Relaxed structures: Mg2Zn3S5

In Mg2Zn3S5, one S atom in 15 (site 1 of 5) was replaced by N, As or Se. All runs used one cell of 30 atoms, in which the atoms and the lattice relaxed.

N substituting for S (site 1 of 5) in Mg2Zn3S5 (Cm), 1 in 15, spin-polarized, relaxed in r2SCAN:
30
Lattice="-5.7444 -3.3165 -0.0027 -5.7592 3.3421 -0.0014 -1.9204 -1.1088 -15.7162" pbc="T T T"
S -9.607 -1.102 -13.359
S -5.756 -1.086 -13.362
S -7.668 2.225 -13.362
Zn -5.749 -3.311 -12.599
Zn -7.677 0.012 -12.603
Zn -3.832 0.002 -12.597
S -5.748 -3.315 -10.257
S -7.679 0.011 -10.26
S -3.835 0.005 -10.256
Zn -7.662 -2.203 -9.486
Zn -3.829 -2.209 -9.485
Zn -5.756 1.121 -9.496
S -7.651 -2.207 -7.158
S -3.827 -2.198 -7.157
S -5.761 1.119 -7.165
Mg -11.491 0.015 -6.256
Mg -7.684 0.008 -6.257
Mg -3.837 0.025 -6.254
S -11.468 0.002 -3.809
S -7.711 -0.007 -3.807
S -3.837 0.051 -3.807
Zn -5.753 -1.1 -3.066
Zn -1.919 -1.107 -3.064
Zn -9.583 -1.088 -2.734
N -9.596 -1.096 -0.812
S -5.759 -1.091 -0.77
S -7.673 2.225 -0.77
Mg -11.245 -0.11 -0.15
Mg -7.931 -0.134 -0.137
Mg -3.823 0.3 -0.147

N substituting for S (site 1 of 5) in Mg2Zn3S5 (Cm), 1 in 15, spin-polarized, relaxed in PBEsol:
30
Lattice="-5.7355 -3.3114 0.0047 -5.7355 3.3114 0.0023 -1.9023 -1.0983 -15.6303" pbc="T T T"
S -9.564 -1.106 -13.275
S -5.729 -1.088 -13.276
S -7.63 2.205 -13.276
Zn -5.728 -3.303 -12.532
Zn -7.645 0.001 -12.532
Zn -3.813 0.002 -12.534
S -5.729 -3.305 -10.2
S -7.647 0 -10.2
S -3.815 0.003 -10.202
Zn -5.731 1.106 -9.451
Zn -7.639 -2.205 -9.437
Zn -3.818 -2.202 -9.44
S -7.631 -2.21 -7.125
S -3.818 -2.193 -7.127
S -5.739 1.102 -7.137
Mg -11.451 -0.006 -6.207
Mg -7.652 -0.003 -6.209
Mg -3.819 0.02 -6.211
S -11.431 -0.022 -3.764
S -7.685 -0.022 -3.766
S -3.823 0.046 -3.768
Zn -5.734 -1.103 -3.036
Zn -1.911 -1.103 -3.039
Zn -9.558 -1.103 -2.7
N -9.559 -1.104 -0.791
S -5.735 -1.104 -0.752
S -1.911 -1.103 -0.754
Mg -11.209 -0.15 -0.143
Mg -7.907 -0.15 -0.147
Mg -3.823 0.302 -0.148

As substituting for S (site 1 of 5) in Mg2Zn3S5 (Cm), 1 in 15, spin-polarized, relaxed in r2SCAN:
30
Lattice="-5.8896 -3.4004 0.0011 -5.8331 3.3025 0.0005 -1.961 -1.1322 -16.0765" pbc="T T T"
Mg -9.657 -1.129 -16.02
Mg -5.965 -1.245 -15.94
Mg -2.079 -1.175 -15.94
S -9.728 -1.17 -13.544
S -5.848 -1.157 -13.505
S -1.944 -1.118 -13.506
Zn -11.694 -0.099 -12.769
Zn -3.894 -0.007 -12.77
Zn -7.802 -0.057 -12.743
S -11.716 -0.098 -10.438
S -7.807 -0.061 -10.42
S -3.904 -0.027 -10.439
Zn -7.841 -2.306 -9.685
Zn -3.936 -2.27 -9.686
Zn -5.855 1.067 -9.681
S -7.86 -2.309 -7.354
S -9.781 1.018 -7.354
S -5.866 1.06 -7.354
Mg -5.901 -3.399 -6.485
Mg -7.81 -0.062 -6.485
Mg -3.912 -0.043 -6.486
S -5.914 -3.397 -4.035
S -7.792 -0.052 -4.036
S -3.916 -0.056 -4.035
Zn -9.777 -1.198 -3.295
Zn -5.863 -1.168 -3.249
Zn -1.961 -1.126 -3.25
S -5.838 -1.253 -0.88
As -9.704 -1.156 -0.916
S -2.022 -1.062 -0.88

As substituting for S (site 1 of 5) in Mg2Zn3S5 (Cm), 1 in 15, spin-polarized, relaxed in PBEsol (doubtful: this method may have relaxed the cell to another structure than the given one):
30
Lattice="-5.7958 -3.3462 0.0003 -5.7939 3.3429 0.0002 -1.9313 -1.115 -16.0557" pbc="T T T"
Mg -5.801 -1.206 -15.929
Mg -9.578 -1.071 -15.932
Mg -2.012 -1.076 -15.929
S -9.645 -1.11 -13.484
S -5.794 -1.129 -13.483
S -1.943 -1.108 -13.483
Zn -11.588 -0.011 -12.736
Zn -7.719 0.002 -12.734
Zn -3.869 0.004 -12.736
S -11.591 -0.006 -10.42
S -7.722 0 -10.419
S -3.867 0 -10.42
Zn -7.729 -2.231 -9.682
Zn -9.658 1.11 -9.682
Zn -5.793 1.114 -9.671
S -7.733 -2.228 -7.366
S -9.657 1.105 -7.366
S -5.786 1.118 -7.358
Mg -5.803 -3.338 -6.476
Mg -7.718 0.003 -6.476
Mg -3.86 -0.011 -6.476
S -5.816 -3.335 -4.028
S -7.706 0.009 -4.028
S -3.863 -0.025 -4.028
Zn -9.659 -1.118 -3.296
Zn -5.795 -1.117 -3.25
Zn -1.932 -1.115 -3.25
As -9.655 -1.115 -0.932
S -5.795 -1.122 -0.9
S -1.936 -1.112 -0.9

Se substituting for S (site 1 of 5) in Mg2Zn3S5 (Cm), 1 in 15, relaxed in r2SCAN:
30
Lattice="-5.8461 -3.3752 0.0001 -5.8462 3.3754 0 -1.9485 -1.125 -15.9575" pbc="T T T"
Mg -5.847 -1.205 -15.896
Mg -9.675 -1.086 -15.896
Mg -2.018 -1.086 -15.896
S -9.736 -1.121 -13.44
S -5.846 -1.133 -13.441
S -1.956 -1.121 -13.441
Zn -11.692 -0.003 -12.693
Zn -7.791 0.002 -12.693
Zn -3.9 0.002 -12.693
S -11.693 -0.002 -10.36
S -7.792 0.002 -10.36
S -3.899 0.001 -10.36
Zn -7.795 -2.25 -9.623
Zn -9.743 1.124 -9.623
Zn -5.845 1.126 -9.617
S -7.798 -2.248 -7.287
S -9.743 1.122 -7.287
S -5.842 1.128 -7.283
Mg -5.85 -3.371 -6.43
Mg -7.79 0.003 -6.43
Mg -3.896 -0.005 -6.43
S -5.856 -3.369 -3.975
S -7.785 0.006 -3.975
S -3.897 -0.012 -3.975
Zn -9.744 -1.125 -3.265
Zn -5.846 -1.125 -3.201
Zn -1.949 -1.125 -3.201
S -5.847 -1.125 -0.86
S -1.949 -1.126 -0.86
Se -9.744 -1.125 -0.835

Se substituting for S (site 1 of 5) in Mg2Zn3S5 (Cm), 1 in 15, relaxed in PBEsol:
30
Lattice="-5.8145 -3.357 0.0001 -5.8147 3.3573 0 -1.938 -1.1189 -15.9085" pbc="T T T"
Mg -5.815 -1.202 -15.837
Mg -9.62 -1.078 -15.837
Mg -2.01 -1.078 -15.837
S -9.684 -1.115 -13.385
S -5.815 -1.127 -13.386
S -1.945 -1.115 -13.386
Zn -11.629 -0.003 -12.649
Zn -7.749 0.002 -12.649
Zn -3.879 0.002 -12.649
S -11.63 -0.002 -10.328
S -7.75 0.002 -10.328
S -3.879 0.001 -10.329
Zn -7.753 -2.237 -9.601
Zn -9.691 1.118 -9.601
Zn -5.814 1.12 -9.595
S -7.755 -2.235 -7.281
S -9.69 1.116 -7.281
S -5.81 1.122 -7.276
Mg -5.819 -3.353 -6.408
Mg -7.748 0.003 -6.408
Mg -3.875 -0.006 -6.408
S -5.825 -3.351 -3.956
S -7.743 0.006 -3.956
S -3.876 -0.012 -3.956
Zn -9.691 -1.119 -3.259
Zn -5.815 -1.119 -3.194
Zn -1.938 -1.119 -3.194
S -5.816 -1.119 -0.871
S -1.939 -1.12 -0.871
Se -9.692 -1.119 -0.84
